Relaxed structures: TiAl3

In TiAl3, one Ti atom in 8 was replaced by Na or Ta. All runs used one cell of 32 atoms, in which the atoms and the lattice relaxed.

TiAl3 (C2/m), relaxed in PBE:
{"group": "C2/m", "cell": {"a": 5.51, "b": 5.511, "c": 8.785, "beta": 108.26}, "sites": [["Al", "4e", 0.25, 0.25, 0], ["Al", "4h", 0, 0.2499, 0.5], ["Al", "4i", 0.1247, 0.5, 0.2496], ["Ti", "4i", 0.1188, 0, 0.2382]]}

Na substituting for Ti in TiAl3 (C2/m), 1 in 8, relaxed in PBE:
32
Lattice="-7.8548 -0.0025 -0.002 0.0025 7.8548 0.002 1.9622 1.9622 -8.3585" pbc="T T T"
Ti -5.895 1.958 -6.393
Ti -1.966 1.963 -6.376
Ti -5.889 5.887 -6.376
Al -3.961 3.891 -6.287
Al 0.032 3.893 -6.294
Na -1.965 5.888 -6.266
Al -3.96 7.884 -6.294
Al 0.032 7.884 -6.276
Al -3.948 1.956 -4.174
Al 0.023 1.965 -4.171
Al -5.896 3.904 -4.174
Al -5.887 7.875 -4.171
Al -1.96 3.853 -4.141
Al -4 5.892 -4.141
Al 0.072 5.894 -4.138
Al -1.958 7.925 -4.138
Al -5.886 1.966 -2.073
Al -1.967 1.965 -2.083
Al -5.887 5.886 -2.083
Al -1.966 5.886 -2.137
Ti -3.924 3.929 -1.987
Ti -0.002 3.929 -2.011
Ti -3.923 7.85 -2.011
Ti 0.001 7.854 -1.956
Al -3.924 1.952 -0.032
Al -0.003 1.972 -0.006
Al -5.901 3.928 -0.032
Al -1.952 3.932 -0.03
Al -3.921 5.9 -0.03
Al -0.002 5.882 -0.004
Al -5.88 7.85 -0.006
Al -1.97 7.85 -0.004

Ta substituting for Ti in TiAl3 (C2/m), 1 in 8, relaxed in PBE:
32
Lattice="-7.7924 0.0003 -0.0001 -0.0003 7.7924 0.0001 1.9479 1.9479 -8.3503" pbc="T T T"
Ti -5.844 1.949 -6.357
Ti -1.947 1.948 -6.359
Ti -5.844 5.845 -6.359
Al -3.908 3.884 -6.264
Al 0.012 3.884 -6.263
Ta -1.948 5.845 -6.349
Al -3.909 7.805 -6.263
Al 0.012 7.805 -6.262
Al -3.895 1.949 -4.176
Al -0.002 1.948 -4.176
Al -5.844 3.898 -4.176
Al -1.948 3.895 -4.165
Al -3.897 5.845 -4.165
Al 0 5.844 -4.165
Al -5.844 7.79 -4.176
Al -1.948 7.793 -4.165
Al -5.846 1.947 -2.09
Al -1.948 1.947 -2.075
Al -5.846 5.845 -2.075
Al -1.948 5.845 -2.073
Ti -3.897 3.896 -2.004
Ti -0.001 3.895 -2
Ti -3.897 7.792 -2
Ti -0.001 7.792 -1.997
Al -5.846 0.001 -0.004
Al -1.946 0.001 -0.003
Al -3.897 1.942 -0.009
Al 0.001 1.946 -0.004
Al -5.851 3.895 -0.009
Al -1.942 3.895 -0.008
Al 0.001 5.846 -0.003
Al -3.897 5.851 -0.008
